Relaxed structures: C5H3I2N

In C5H3I2N, every I atom was replaced by Cl, Br or At. Each began in the structure of C5H3I2N, and the atoms and the lattice relaxed within its symmetry.

C5H3I2N (Fmm2), relaxed in r2SCAN+D3(BJ) (our DFT code):
{"group": "Fmm2", "cell": {"a": 6.726, "b": 17.107, "c": 6.164}, "sites": [["C", "4a", 0, 0, 0.3416], ["C", "8c", 0, 0.066, 0.6795], ["C", "8c", 0, 0.0702, 0.4547], ["H", "4a", 0, 0, 0.1652], ["H", "8c", 0, 0.1257, 0.371], ["I", "8c", 0, 0.1705, 0.8638], ["N", "4a", 0, 0, 0.7906]]}

C5H3I2N (Fmm2), relaxed in optB88-vdW (VASP):
{"group": "Fmm2", "cell": {"a": 6.65, "b": 17.098, "c": 6.151}, "sites": [["C", "4a", 0, 0, 0.3401], ["C", "8c", 0, 0.0665, 0.6804], ["C", "8c", 0, 0.0706, 0.4542], ["H", "4a", 0, 0, 0.1622], ["H", "8c", 0, 0.1263, 0.3694], ["I", "8c", 0, 0.172, 0.8666], ["N", "4a", 0, 0, 0.7919]]}

C5H3I2N (Fmm2), relaxed in BEEF-vdW (VASP):
{"group": "Fmm2", "cell": {"a": 7.349, "b": 17.822, "c": 6.443}, "sites": [["C", "4a", 0, 0, 0.3495], ["C", "8c", 0, 0.0637, 0.6745], ["C", "8c", 0, 0.0677, 0.4583], ["H", "4a", 0, 0, 0.181], ["H", "8c", 0, 0.1209, 0.378], ["I", "8c", 0, 0.1651, 0.8509], ["N", "4a", 0, 0, 0.7817]]}

C5H3I2N (Fmm2), relaxed in r2SCAN+rVV10 (our DFT code):
{"group": "Fmm2", "cell": {"a": 6.651, "b": 17.018, "c": 6.145}, "sites": [["C", "4a", 0, 0, 0.3408], ["C", "8c", 0, 0.0663, 0.6799], ["C", "8c", 0, 0.0706, 0.4544], ["H", "4a", 0, 0, 0.1637], ["H", "8c", 0, 0.1264, 0.3705], ["I", "8c", 0, 0.1712, 0.865], ["N", "4a", 0, 0, 0.7916]]}

C5H3I2N (Fmm2), relaxed in HSE06+D3(BJ) (our DFT code):
{"group": "Fmm2", "cell": {"a": 6.711, "b": 16.906, "c": 6.112}, "sites": [["C", "4a", 0, 0, 0.3404], ["C", "8c", 0, 0.0667, 0.6806], ["C", "8c", 0, 0.0708, 0.4544], ["H", "4a", 0, 0, 0.1627], ["H", "8c", 0, 0.1268, 0.3697], ["I", "8c", 0, 0.1714, 0.8655], ["N", "4a", 0, 0, 0.7919]]}

C5H3I2N (Fmm2), relaxed in LDA (SIESTA):
{"group": "Fmm2", "cell": {"a": 6.41, "b": 16.767, "c": 5.956}, "sites": [["C", "4a", 0, 0, 0.3322], ["C", "8c", 0, 0.0683, 0.6883], ["C", "8c", 0, 0.0725, 0.452], ["H", "4a", 0, 0, 0.1414], ["H", "8c", 0, 0.1312, 0.3613], ["I", "8c", 0, 0.1749, 0.8773], ["N", "4a", 0, 0, 0.8041]]}

C5H3Cl2N (Fmm2), relaxed in r2SCAN+D3(BJ) (our DFT code):
{"group": "Fmm2", "cell": {"a": 6.473, "b": 15.186, "c": 6.06}, "sites": [["C", "4a", 0, 0, 0.3442], ["C", "8c", 0, 0.0742, 0.6869], ["C", "8c", 0, 0.0792, 0.4587], ["Cl", "8c", 0, 0.1705, 0.8432], ["H", "4a", 0, 0, 0.1651], ["H", "8c", 0, 0.1418, 0.3742], ["N", "4a", 0, 0, 0.8002]]}

C5H3Cl2N (Fmm2), relaxed in rVV10 (our DFT code):
{"group": "Fmm2", "cell": {"a": 6.435, "b": 15.04, "c": 6.048}, "sites": [["C", "4a", 0, 0, 0.3425], ["C", "8c", 0, 0.0755, 0.6879], ["C", "8c", 0, 0.0805, 0.4578], ["Cl", "8c", 0, 0.1736, 0.8469], ["H", "4a", 0, 0, 0.1619], ["H", "8c", 0, 0.1439, 0.372], ["N", "4a", 0, 0, 0.802]]}

C5H3Cl2N (Fmm2), relaxed in optB88-vdW (VASP):
{"group": "Fmm2", "cell": {"a": 6.378, "b": 15.106, "c": 6.041}, "sites": [["C", "4a", 0, 0, 0.3428], ["C", "8c", 0, 0.0751, 0.688], ["C", "8c", 0, 0.08, 0.4581], ["Cl", "8c", 0, 0.1724, 0.8463], ["H", "4a", 0, 0, 0.1621], ["H", "8c", 0, 0.1432, 0.3721], ["N", "4a", 0, 0, 0.8016]]}

C5H3Cl2N (Fmm2), relaxed in BEEF-vdW (VASP):
{"group": "Fmm2", "cell": {"a": 6.951, "b": 15.525, "c": 6.238}, "sites": [["C", "4a", 0, 0, 0.349], ["C", "8c", 0, 0.073, 0.6838], ["C", "8c", 0, 0.0777, 0.4609], ["Cl", "8c", 0, 0.1678, 0.835], ["H", "4a", 0, 0, 0.1753], ["H", "8c", 0, 0.1389, 0.3785], ["N", "4a", 0, 0, 0.7948]]}

C5H3Cl2N (Fmm2), relaxed in r2SCAN+rVV10 (our DFT code):
{"group": "Fmm2", "cell": {"a": 6.405, "b": 15.121, "c": 6.044}, "sites": [["C", "4a", 0, 0, 0.3437], ["C", "8c", 0, 0.0745, 0.6873], ["C", "8c", 0, 0.0796, 0.4584], ["Cl", "8c", 0, 0.1712, 0.8443], ["H", "4a", 0, 0, 0.1639], ["H", "8c", 0, 0.1425, 0.3736], ["N", "4a", 0, 0, 0.8009]]}

C5H3Cl2N (Fmm2), relaxed in HSE06+D3(BJ) (our DFT code):
{"group": "Fmm2", "cell": {"a": 6.603, "b": 15.201, "c": 6.054}, "sites": [["C", "4a", 0, 0, 0.3446], ["C", "8c", 0, 0.074, 0.6871], ["C", "8c", 0, 0.0788, 0.4591], ["Cl", "8c", 0, 0.1696, 0.8422], ["H", "4a", 0, 0, 0.1655], ["H", "8c", 0, 0.1413, 0.3745], ["N", "4a", 0, 0, 0.7997]]}

C5H3Br2N (Fmm2), relaxed in rVV10 (our DFT code):
{"group": "Fmm2", "cell": {"a": 6.51, "b": 15.759, "c": 6.057}, "sites": [["Br", "8c", 0, 0.175, 0.8593], ["C", "4a", 0, 0, 0.3401], ["C", "8c", 0, 0.072, 0.6849], ["C", "8c", 0, 0.0768, 0.4553], ["H", "4a", 0, 0, 0.1596], ["H", "8c", 0, 0.1373, 0.3691], ["N", "4a", 0, 0, 0.7985]]}

C5H3Br2N (Fmm2), relaxed in optB88-vdW (VASP):
{"group": "Fmm2", "cell": {"a": 6.484, "b": 15.873, "c": 6.067}, "sites": [["Br", "8c", 0, 0.1735, 0.8577], ["C", "4a", 0, 0, 0.3409], ["C", "8c", 0, 0.0713, 0.6847], ["C", "8c", 0, 0.0762, 0.4558], ["H", "4a", 0, 0, 0.1608], ["H", "8c", 0, 0.1362, 0.3699], ["N", "4a", 0, 0, 0.7976]]}

C5H3Br2N (Fmm2), relaxed in BEEF-vdW (VASP):
{"group": "Fmm2", "cell": {"a": 7.1, "b": 16.457, "c": 6.302}, "sites": [["Br", "8c", 0, 0.1674, 0.8442], ["C", "4a", 0, 0, 0.3484], ["C", "8c", 0, 0.0688, 0.6798], ["C", "8c", 0, 0.0734, 0.4592], ["H", "4a", 0, 0, 0.1763], ["H", "8c", 0, 0.1311, 0.3775], ["N", "4a", 0, 0, 0.7895]]}

C5H3Br2N (Fmm2), relaxed in r2SCAN+rVV10 (our DFT code):
{"group": "Fmm2", "cell": {"a": 6.485, "b": 15.812, "c": 6.058}, "sites": [["Br", "8c", 0, 0.1725, 0.8557], ["C", "4a", 0, 0, 0.3415], ["C", "8c", 0, 0.0712, 0.6843], ["C", "8c", 0, 0.0761, 0.4561], ["H", "4a", 0, 0, 0.162], ["H", "8c", 0, 0.1362, 0.3711], ["N", "4a", 0, 0, 0.7975]]}

C5H3Br2N (Fmm2), relaxed in HSE06+D3(BJ) (our DFT code):
{"group": "Fmm2", "cell": {"a": 6.632, "b": 15.839, "c": 6.057}, "sites": [["Br", "8c", 0, 0.1715, 0.854], ["C", "4a", 0, 0, 0.3422], ["C", "8c", 0, 0.071, 0.6845], ["C", "8c", 0, 0.0757, 0.4566], ["H", "4a", 0, 0, 0.1631], ["H", "8c", 0, 0.1355, 0.3716], ["N", "4a", 0, 0, 0.7969]]}

C5H3Br2N (Fmm2), relaxed in LDA (SIESTA):
{"group": "Fmm2", "cell": {"a": 6.267, "b": 15.479, "c": 5.893}, "sites": [["Br", "8c", 0, 0.177, 0.8685], ["C", "4a", 0, 0, 0.3336], ["C", "8c", 0, 0.0738, 0.6921], ["C", "8c", 0, 0.0788, 0.4536], ["H", "4a", 0, 0, 0.1411], ["H", "8c", 0, 0.1423, 0.3618], ["N", "4a", 0, 0, 0.8089]]}

C5H3At2N (Fmm2), relaxed in rVV10 (our DFT code):
{"group": "Fmm2", "cell": {"a": 6.737, "b": 17.42, "c": 6.157}, "sites": [["At", "8c", 0, 0.175, 0.875], ["C", "4a", 0, 0, 0.338], ["C", "8c", 0, 0.0653, 0.6787], ["C", "8c", 0, 0.0693, 0.4524], ["H", "4a", 0, 0, 0.1602], ["H", "8c", 0, 0.124, 0.3674], ["N", "4a", 0, 0, 0.7904]]}

C5H3At2N (Fmm2), relaxed in optB88-vdW (VASP):
{"group": "Fmm2", "cell": {"a": 6.741, "b": 17.475, "c": 6.183}, "sites": [["At", "8c", 0, 0.1738, 0.8719], ["C", "4a", 0, 0, 0.3395], ["C", "8c", 0, 0.065, 0.6783], ["C", "8c", 0, 0.069, 0.4533], ["H", "4a", 0, 0, 0.1625], ["H", "8c", 0, 0.1235, 0.3687], ["N", "4a", 0, 0, 0.789]]}

C5H3At2N (Fmm2), relaxed in BEEF-vdW (VASP):
{"group": "Fmm2", "cell": {"a": 7.503, "b": 18.173, "c": 6.504}, "sites": [["At", "8c", 0, 0.1669, 0.8553], ["C", "4a", 0, 0, 0.3497], ["C", "8c", 0, 0.0625, 0.6719], ["C", "8c", 0, 0.0664, 0.4577], ["H", "4a", 0, 0, 0.1828], ["H", "8c", 0, 0.1185, 0.3778], ["N", "4a", 0, 0, 0.7776]]}

C5H3At2N (Fmm2), relaxed in r2SCAN+rVV10 (our DFT code):
{"group": "Fmm2", "cell": {"a": 6.728, "b": 17.383, "c": 6.176}, "sites": [["At", "8c", 0, 0.173, 0.8707], ["C", "4a", 0, 0, 0.3401], ["C", "8c", 0, 0.0649, 0.6777], ["C", "8c", 0, 0.0691, 0.4534], ["H", "4a", 0, 0, 0.1638], ["H", "8c", 0, 0.1237, 0.3698], ["N", "4a", 0, 0, 0.7886]]}

C5H3At2N (Fmm2), relaxed in HSE06+D3(BJ) (our DFT code):
{"group": "Fmm2", "cell": {"a": 6.754, "b": 17.208, "c": 6.129}, "sites": [["At", "8c", 0, 0.1737, 0.8718], ["C", "4a", 0, 0, 0.3392], ["C", "8c", 0, 0.0655, 0.6787], ["C", "8c", 0, 0.0695, 0.4532], ["H", "4a", 0, 0, 0.162], ["H", "8c", 0, 0.1245, 0.3686], ["N", "4a", 0, 0, 0.7897]]}

C5H3At2N (Fmm2), held on the lattice of C5H3I2N, relaxed in r2SCAN+D3(BJ) (our DFT code):
{"group": "Fmm2", "cell": {"a": 6.727, "b": 17.104, "c": 6.163}, "sites": [["At", "8c", 0, 0.175, 0.8733], ["C", "4a", 0, 0, 0.3393], ["C", "8c", 0, 0.066, 0.6774], ["C", "8c", 0, 0.0702, 0.4528], ["H", "4a", 0, 0, 0.1629], ["H", "8c", 0, 0.1256, 0.3689], ["N", "4a", 0, 0, 0.7884]]}

C5H3At2N (Fmm2), held on the lattice of C5H3I2N, relaxed in rVV10 (our DFT code):
{"group": "Fmm2", "cell": {"a": 6.658, "b": 16.998, "c": 6.127}, "sites": [["At", "8c", 0, 0.1777, 0.8801], ["C", "4a", 0, 0, 0.3363], ["C", "8c", 0, 0.0669, 0.6784], ["C", "8c", 0, 0.071, 0.4512], ["H", "4a", 0, 0, 0.1576], ["H", "8c", 0, 0.127, 0.3658], ["N", "4a", 0, 0, 0.7906]]}

C5H3At2N (Fmm2), held on the lattice of C5H3I2N, relaxed in optB88-vdW (VASP):
{"group": "Fmm2", "cell": {"a": 6.652, "b": 17.093, "c": 6.151}, "sites": [["At", "8c", 0, 0.1764, 0.8763], ["C", "4a", 0, 0, 0.3379], ["C", "8c", 0, 0.0664, 0.6784], ["C", "8c", 0, 0.0705, 0.4522], ["H", "4a", 0, 0, 0.1599], ["H", "8c", 0, 0.1262, 0.3672], ["N", "4a", 0, 0, 0.7896]]}

C5H3At2N (Fmm2), held on the lattice of C5H3I2N, relaxed in BEEF-vdW (VASP):
{"group": "Fmm2", "cell": {"a": 7.347, "b": 17.824, "c": 6.443}, "sites": [["At", "8c", 0, 0.1699, 0.8587], ["C", "4a", 0, 0, 0.3478], ["C", "8c", 0, 0.0638, 0.6729], ["C", "8c", 0, 0.0676, 0.4567], ["H", "4a", 0, 0, 0.1793], ["H", "8c", 0, 0.1207, 0.3761], ["N", "4a", 0, 0, 0.7796]]}

C5H3At2N (Fmm2), held on the lattice of C5H3I2N, relaxed in r2SCAN+rVV10 (our DFT code):
{"group": "Fmm2", "cell": {"a": 6.648, "b": 17.024, "c": 6.144}, "sites": [["At", "8c", 0, 0.1756, 0.8748], ["C", "4a", 0, 0, 0.3385], ["C", "8c", 0, 0.0663, 0.6778], ["C", "8c", 0, 0.0705, 0.4524], ["H", "4a", 0, 0, 0.1613], ["H", "8c", 0, 0.1263, 0.3683], ["N", "4a", 0, 0, 0.7892]]}

C5H3At2N (Fmm2), held on the lattice of C5H3I2N, relaxed in HSE06+D3(BJ) (our DFT code):
{"group": "Fmm2", "cell": {"a": 6.715, "b": 16.897, "c": 6.112}, "sites": [["At", "8c", 0, 0.1759, 0.8749], ["C", "4a", 0, 0, 0.3382], ["C", "8c", 0, 0.0667, 0.6784], ["C", "8c", 0, 0.0708, 0.4525], ["H", "4a", 0, 0, 0.1605], ["H", "8c", 0, 0.1268, 0.3677], ["N", "4a", 0, 0, 0.7898]]}
